Relaxed structures: PtPd2Ni4

In PtPd2Ni4, the spins of the Ni atoms were started parallel, alternating in sign from one plane of Ni to the next, or absent. The atoms, the lattice and the sizes of the moments relaxed in each state.

PtPd2Ni4 (R3m), spins ferromagnetic, relaxed in PBEsol (VASP):
{"group": "R3m", "cell": {"a": 2.639, "c": 43.541}, "sites": [["Ni", "3a", 0, 0, 0.2864], ["Ni", "3a", 0, 0, 0.426], ["Ni", "3a", 0, 0, 0.7163], ["Ni", "3a", 0, 0, 0.8569], ["Pd", "3a", 0, 0, 0.0012], ["Pd", "3a", 0, 0, 0.5717], ["Pt", "3a", 0, 0, 0.1416]]}

PtPd2Ni4 (started in R3m), spins alternating (11-20) planes, relaxed in PBEsol (VASP):
{"group": "Cm", "cell": {"a": 4.579, "b": 2.638, "c": 14.525, "beta": 96.04}, "sites": [["Ni", "2a", 0.2159, 0.5, 0.1492], ["Ni", "2a", 0.2865, 0, 0.8594], ["Ni", "2a", 0.3566, 0.5, 0.5703], ["Ni", "2a", 0.4267, 0, 0.2779], ["Pd", "2a", 0.001, 0, 0.004], ["Pd", "2a", 0.0714, 0.5, 0.7149], ["Pt", "2a", 0.1419, 0, 0.4244]]}

PtPd2Ni4 (R3m), no spin, relaxed in PBEsol (VASP):
{"group": "R3m", "cell": {"a": 2.64, "c": 43.251}, "sites": [["Ni", "3a", 0, 0, 0.2864], ["Ni", "3a", 0, 0, 0.426], ["Ni", "3a", 0, 0, 0.7164], ["Ni", "3a", 0, 0, 0.8568], ["Pd", "3a", 0, 0, 0.0014], ["Pd", "3a", 0, 0, 0.5716], ["Pt", "3a", 0, 0, 0.1414]]}
